Relaxed structures: Si2CGe

Biaxial strain was applied to Si2CGe in the (0001) plane. Positive strain is tensile. Indices refer to the conventional cell of the ordered crystal (R3m). The atoms and the rest of the lattice relaxed, so that the only stress is the imposed one.

Si2CGe (R3m), -1.6% biaxial strain in the (0001) plane, relaxed in PBE (VASP):
{"group": "R3m", "cell": {"a": 3.393, "c": 18.148}, "sites": [["C", "3a", 0, 0, 0.8756], ["Ge", "3a", 0, 0, 0.3806], ["Si", "3a", 0, 0, 0.5128], ["Si", "3a", 0, 0, 0.981]]}

Si2CGe (R3m), -0.8% biaxial strain in the (0001) plane, relaxed in PBE (VASP):
{"group": "R3m", "cell": {"a": 3.42, "c": 18.024}, "sites": [["C", "3a", 0, 0, 0.1243], ["Ge", "3a", 0, 0, 0.6202], ["Si", "3a", 0, 0, 0.0182], ["Si", "3a", 0, 0, 0.4873]]}

Si2CGe (R3m), +0.8% biaxial strain in the (0001) plane, relaxed in PBE (VASP):
{"group": "R3m", "cell": {"a": 3.476, "c": 17.814}, "sites": [["C", "3a", 0, 0, 0.124], ["Ge", "3a", 0, 0, 0.6217], ["Si", "3a", 0, 0, 0.0166], ["Si", "3a", 0, 0, 0.4876]]}

Si2CGe (R3m), +1.6% biaxial strain in the (0001) plane, relaxed in PBE (VASP) (doubtful):
{"group": "R3m", "cell": {"a": 3.503, "c": 17.75}, "sites": [["C", "3a", 0, 0, 0.1239], ["Ge", "3a", 0, 0, 0.6223], ["Si", "3a", 0, 0, 0.0161], ["Si", "3a", 0, 0, 0.4877]]}

Si2CGe (R3m), +1.6% biaxial strain in the (0001) plane, other dimensions held, relaxed in PBE (VASP):
{"group": "R3m", "cell": {"a": 3.503, "c": 17.903}, "sites": [["C", "3a", 0, 0, 0.1237], ["Ge", "3a", 0, 0, 0.6223], ["Si", "3a", 0, 0, 0.0163], ["Si", "3a", 0, 0, 0.4877]]}
